Relaxed structures: Zr2TiMo3N6

In Zr2TiMo3N6, one N atom in 18 was replaced by O or S. All runs used one cell of 36 atoms, in which the atoms and the lattice relaxed.

Zr2TiMo3N6 (P312), relaxed in PBEsol:
{"group": "P312", "cell": {"a": 5.033, "c": 5.709}, "sites": [["Mo", "1c", "1/3", "2/3", 0], ["Mo", "1e", "2/3", "1/3", 0], ["Mo", "1f", "2/3", "1/3", 0.5], ["N", "6l", 0.3369, 0.0075, 0.2377], ["Ti", "1a", 0, 0, 0], ["Zr", "1b", 0, 0, 0.5], ["Zr", "1d", "1/3", "2/3", 0.5]]}

Zr2TiMo3N6 (P312), relaxed in r2SCAN+D3(BJ)-ATM:
{"group": "P312", "cell": {"a": 5.07, "c": 5.715}, "sites": [["Mo", "1c", "1/3", "2/3", 0], ["Mo", "1e", "2/3", "1/3", 0], ["Mo", "1f", "2/3", "1/3", 0.5], ["N", "6l", 0.3343, 0.0064, 0.2369], ["Ti", "1a", 0, 0, 0], ["Zr", "1b", 0, 0, 0.5], ["Zr", "1d", "1/3", "2/3", 0.5]]}

O substituting for N in Zr2TiMo3N6 (P312), 1 in 18, relaxed in r2SCAN (doubtful: the cells may differ in a second way, such as a distortion that only some of them made, so their differences needn't come from the stated change):
36
Lattice="-2.5468 -4.4213 5.7088 5.0853 0.0262 5.7252 -2.5254 4.4366 5.73" pbc="T T T"
Zr 0.006 0.008 2.866
N -1.701 -2.994 4.333
N 0.853 1.45 4.341
N 0.827 -1.488 4.377
N -1.693 0.035 4.405
N 3.399 0.042 4.382
N -1.706 2.947 4.379
Mo -0.117 -2.859 5.72
Mo -2.404 -1.606 5.696
Ti -0.029 0.025 5.719
Ti 5.053 0.035 5.734
Mo 0.123 2.882 5.732
N 1.704 0.051 7.05
N -0.822 -1.436 7.098
N -0.879 1.469 7.06
Mo 0.04 -2.957 8.575
Zr -2.558 -1.443 8.592
Zr 2.512 -1.419 8.576
Zr 0.021 0.018 8.575
Mo -2.481 1.48 8.601
Mo 2.585 1.469 8.581
Zr -0.014 2.989 8.59
N 0.836 -1.467 10.108
N -1.675 0.046 10.12
N 0.867 1.451 10.073
Mo -0.102 -2.838 11.434
Ti -0.091 0.035 11.414
Mo 2.485 1.666 11.412
Mo 0.156 2.888 11.448
N 1.679 -2.924 12.781
N -0.792 -1.419 12.821
N -3.373 0.047 12.788
O 1.692 0.037 12.771
N -0.845 1.484 12.781
N 1.752 3.006 12.85
Zr 0.006 0.042 14.311

O substituting for N in Zr2TiMo3N6 (P312), 1 in 18, relaxed in PBEsol:
36
Lattice="-2.5125 -4.3611 5.7189 5.0226 0.0052 5.722 -2.5086 4.3647 5.7235" pbc="T T T"
Zr -0.001 0 2.864
N -1.659 -2.929 4.359
N 0.806 -1.475 4.355
N -1.68 0.034 4.38
N 3.351 0.035 4.359
N 0.86 1.442 4.351
N -1.7 2.895 4.358
Mo -0.018 -2.868 5.727
Mo -2.473 -1.548 5.699
Ti -0.006 0.01 5.72
Mo -2.493 1.558 5.691
Mo 0.013 2.874 5.727
N -0.822 -1.455 7.086
N 1.678 0.039 7.072
N -0.88 1.435 7.081
Mo 0.006 -2.912 8.58
Zr -2.505 -1.448 8.593
Zr 2.506 -1.437 8.578
Zr 0.007 0.002 8.579
Mo 2.518 1.445 8.579
Mo -2.493 1.465 8.604
Zr 0.003 2.915 8.584
N 0.816 -1.464 10.085
N -1.667 0.038 10.102
N 0.863 1.435 10.084
Ti 2.502 -4.346 11.447
Mo -0.007 -2.865 11.438
Ti -0.057 0.013 11.418
Mo 0.022 2.874 11.443
N 1.649 -2.915 12.809
N -0.801 -1.45 12.807
N -3.341 0.039 12.805
O 1.664 0.019 12.798
N -0.853 1.435 12.803
N 1.708 2.895 12.822
Zr -0.002 0.007 14.311

O substituting for N in Zr2TiMo3N6 (P312), 1 in 18, relaxed in r2SCAN+D3(BJ)-ATM (doubtful: the cells may differ in a second way, such as a distortion that only some of them made, so their differences needn't come from the stated change):
36
Lattice="-2.5394 -4.4093 5.7038 5.07 0.0246 5.7187 -2.5195 4.424 5.7238" pbc="T T T"
Zr 0.006 0.008 2.863
N -1.696 -2.985 4.331
N 0.851 1.447 4.337
N 0.823 -1.483 4.371
N -1.689 0.035 4.399
N 3.388 0.042 4.376
N -1.702 2.939 4.373
Mo -0.11 -2.854 5.715
Mo -2.405 -1.599 5.69
Ti -0.026 0.023 5.714
Ti 5.041 0.031 5.727
Mo 0.113 2.876 5.726
N 1.698 0.05 7.043
N -0.821 -1.434 7.09
N -0.878 1.463 7.055
Mo 0.036 -2.948 8.567
Zr -2.549 -1.44 8.583
Zr 2.506 -1.418 8.567
Zr 0.02 0.017 8.567
Mo -2.478 1.474 8.592
Mo 2.573 1.465 8.572
Zr -0.011 2.978 8.581
N 0.832 -1.463 10.097
N -1.672 0.046 10.109
N 0.863 1.447 10.065
Mo -0.096 -2.835 11.422
Ti -0.088 0.033 11.403
Mo 2.484 1.656 11.401
Mo 0.143 2.883 11.436
N 1.672 -2.918 12.77
N -0.792 -1.418 12.807
N -3.365 0.046 12.775
O 1.686 0.035 12.756
N -0.845 1.478 12.769
N 1.745 2.994 12.836
Zr 0.006 0.041 14.296

S substituting for N in Zr2TiMo3N6 (P312), 1 in 18, relaxed in r2SCAN (doubtful: the cells may differ in a second way, such as a distortion that only some of them made, so their differences needn't come from the stated change):
36
Lattice="-2.5602 -4.4997 5.7612 5.1246 -0.0236 5.745 -2.5704 4.47 5.7341" pbc="T T T"
Zr 0.01 -0.053 2.883
N -1.724 3.039 4.293
N -1.672 -3.038 4.363
N 0.82 -1.472 4.416
N -1.694 0.033 4.4
N 3.391 -0.01 4.439
N 0.886 1.44 4.432
Ti 0.004 0.033 5.742
Mo -2.391 1.697 5.682
Mo -0.124 2.909 5.749
Ti -2.528 -4.442 5.78
Mo 0.094 -2.943 5.769
N -0.82 -1.555 7.107
N 1.706 -0.001 7.073
N -0.843 1.456 7.109
Mo -0.04 -3.059 8.645
Zr 2.597 -1.485 8.612
Zr 0.019 -0.024 8.6
Mo 2.508 1.417 8.609
Zr 0.001 2.968 8.619
Zr -2.463 -1.611 8.698
Mo -2.55 1.531 8.672
N 0.819 -1.529 10.108
N -1.723 0.011 10.103
N 0.841 1.458 10.137
Ti -0.183 0.018 11.42
Mo 0.134 -2.948 11.51
Mo 2.493 -1.785 11.463
Mo -0.135 2.839 11.497
N -0.861 -1.552 12.838
N -3.415 0 12.835
S 1.739 0.005 12.799
N 1.73 2.962 12.817
N 1.706 -3.111 12.918
N -0.876 1.422 12.901
Zr -0.124 -0.053 14.431

S substituting for N in Zr2TiMo3N6 (P312), 1 in 18, relaxed in PBEsol:
36
Lattice="-2.5406 -4.4243 5.7601 5.055 -0.0032 5.746 -2.5335 4.4055 5.7489" pbc="T T T"
Zr -0.005 -0.025 2.889
N -1.648 -2.99 4.347
N -1.689 2.969 4.318
N 0.814 -1.476 4.413
N -1.689 0.038 4.4
N 3.345 0.024 4.41
N 0.876 1.423 4.412
Mo -2.489 -1.672 5.72
Mo -2.458 1.667 5.685
Ti -2.527 -4.413 5.776
Mo -0.018 -2.924 5.768
Ti -0.01 -0.005 5.755
Mo -0.025 2.913 5.761
N -0.809 -1.511 7.126
N 1.682 0.032 7.111
N -0.845 1.466 7.102
Mo -0.015 -2.975 8.64
Zr 2.517 -1.466 8.62
Zr -0.001 -0.006 8.611
Mo 2.514 1.439 8.612
Zr -0.019 2.927 8.633
Zr -2.483 -1.568 8.699
Mo -2.504 1.5 8.689
N 0.801 -1.517 10.128
N -1.711 0.027 10.115
N 0.849 1.459 10.132
Ti -0.173 -0.019 11.435
Mo -0.005 -2.933 11.513
Mo -0.019 2.902 11.509
S 1.7 0.029 12.817
N 1.649 -3.003 12.888
N -0.852 -1.507 12.872
N -3.379 0.018 12.881
N -0.895 1.443 12.879
N 1.7 2.95 12.871
Zr -0.111 -0.022 14.437

S substituting for N in Zr2TiMo3N6 (P312), 1 in 18, relaxed in r2SCAN+D3(BJ)-ATM (doubtful: the cells may differ in a second way, such as a distortion that only some of them made, so their differences needn't come from the stated change):
36
Lattice="-2.5536 -4.4846 5.7535 5.1091 -0.0219 5.7375 -2.5631 4.4568 5.7282" pbc="T T T"
Zr 0.007 -0.049 2.88
N -1.718 3.03 4.289
N -1.667 -3.029 4.356
N 0.817 -1.469 4.409
N -1.691 0.032 4.397
N 3.38 -0.008 4.432
N 0.883 1.436 4.426
Ti 0.003 0.027 5.736
Mo -2.392 1.692 5.675
Mo -0.118 2.906 5.742
Ti -2.523 -4.432 5.771
Mo 0.086 -2.937 5.761
N -0.816 -1.546 7.099
N 1.701 0.001 7.066
N -0.841 1.455 7.1
Mo -0.038 -3.046 8.633
Zr 2.585 -1.48 8.601
Zr 0.017 -0.021 8.589
Mo 2.504 1.417 8.597
Zr -0.001 2.96 8.609
Zr -2.46 -1.604 8.687
Mo -2.542 1.526 8.662
N 0.815 -1.523 10.096
N -1.719 0.012 10.09
N 0.841 1.454 10.124
Mo 2.492 -1.77 11.447
Ti -0.18 0.014 11.406
Mo 0.123 -2.938 11.495
Mo -0.126 2.836 11.484
N -0.859 -1.545 12.825
N -3.407 0.003 12.822
S 1.731 0.008 12.784
N 1.724 2.957 12.804
N 1.699 -3.096 12.899
N -0.875 1.421 12.884
Zr -0.124 -0.049 14.413
